Relaxed structures: HgSnSe

In HgSnSe, every Sn atom was replaced by Ge or Pb. Each began in the structure of HgSnSe, and the atoms and the lattice relaxed within its symmetry.

HgSnSe (P3m1), relaxed in PBEsol (VASP):
{"group": "P3m1", "cell": {"a": 4.135, "c": 5.341}, "sites": [["Hg", "1b", "1/3", "2/3", 0.9898], ["Se", "1a", 0, 0, 0.6324], ["Sn", "1c", "2/3", "1/3", 0.3448]]}

HgSnSe (P3m1), relaxed in optPBE-vdW (VASP):
{"group": "P3m1", "cell": {"a": 4.296, "c": 5.916}, "sites": [["Hg", "1b", "1/3", "2/3", 0.0002], ["Se", "1a", 0, 0, 0.6021], ["Sn", "1c", "2/3", "1/3", 0.3647]]}

HgGeSe (P3m1), relaxed in PBEsol (VASP) (doubtful):
{"group": "P3m1", "cell": {"a": 3.876, "c": 5.432}, "sites": [["Ge", "1c", "2/3", "1/3", 0.3532], ["Hg", "1b", "1/3", "2/3", 0.0042], ["Se", "1a", 0, 0, 0.6096]]}

HgPbSe (P3m1), relaxed in optPBE-vdW (VASP) (doubtful: it relaxed to a cell whose proportions differ from the given one's by over 8%):
{"group": "P3m1", "cell": {"a": 4.383, "c": 6.008}, "sites": [["Hg", "1b", "1/3", "2/3", 0.9855], ["Pb", "1c", "2/3", "1/3", 0.3691], ["Se", "1a", 0, 0, 0.6124]]}

HgPbSe (P3m1), held on the lattice of HgSnSe, relaxed in optPBE-vdW (VASP):
{"group": "P3m1", "cell": {"a": 4.297, "c": 5.91}, "sites": [["Hg", "1b", "1/3", "2/3", 0.9828], ["Pb", "1c", "2/3", "1/3", 0.3641], ["Se", "1a", 0, 0, 0.62]]}
